Cd2HgZn3O6 (P3m1)

Cd2HgZn3O6 was derived from Mg2HgZn3Te6 (P3m1; itself made from ZnTe by substitution) by replacing Te by O, then replacing Mg by Cd.

How was it computed?
Our DFT code relaxed the cell in r2SCAN, with our DFT code's soft PAW datasets, plane waves to 500 eV, Gaussian smearing of 0.02 eV. A copy was also relaxed with the hybrid HSE06 (VASP) and PBEsol (our DFT code).

Computing times, on virtual CPUs of a shared AMD EPYC server
Method | k-points | One run
r2SCAN (our DFT code) | 10×10×2 | 56 s on 1 CPU
PBEsol (our DFT code) | 10×10×2 | 39 s on 1 CPU
MS2 (VASP) | 10×10×2 | not given
TM (VASP) | 10×10×2 | not given
CAM-B3LYP (VASP) | 5×5×1 | not given
HSE06 (VASP) | 5×5×1 | not given
One run is the wall time to compute the 12-atom cell from scratch, at fixed geometry with those k-points, plus any analysis of its bands, orbitals and charges, which differs between methods. Semilocal runs correct the energies, forces and stresses of HSE06 (VASP) for a coarse k-mesh, and a single run's time leaves them out.

Spin-orbit coupling is left out of the properties listed below, though the crystal holds Hg. The HSE06 k-mesh is coarse, which can put its gap about 0.1 eV off.

What does the calculation predict?
Band gap (eV): r2SCAN gives 0.00, HSE06 gives 0.56, PBEsol gives 0.00
Formation energy (eV/atom): r2SCAN gives −1.183, HSE06 gives −1.076, PBEsol gives −1.053
Volume per atom (Å³): r2SCAN gives 14.02, HSE06 gives 14.32, PBEsol gives 13.91
Harmonic-mean electron mass (m_e): HSE06 gives 0.158
Harmonic-mean hole mass (m_e): HSE06 gives 0.75

It has no band gap in r2SCAN. CAM-B3LYP typically makes a semiconductor's gap 2.5 eV too wide. The hybrid CAM-B3LYP in the program VASP disagrees on the band gap, giving 3.33 eV.

What is known of its stability?
At 0 K, r2SCAN finds a vibration that is very soft or unstable.

Where are the atoms?
The crystal is trigonal (P3m1). Its primitive cell in extended XYZ format, in Å:
12
Lattice="3.3538 0 0 -1.6769 2.9044 0 0 0 17.2731" pbc="T T T"
Cd 0 0 13.176
Cd 1.677 0.968 1.593
Zn 0 1.936 15.975
Zn 0 1.936 6.956
Zn 0 0 4.394
O 0 0 15.361
O 1.677 0.968 12.221
O 0 1.936 8.874
O 0 0 6.34
O 1.677 0.968 3.778
O 0 1.936 0.629
Hg 1.677 0.968 10.023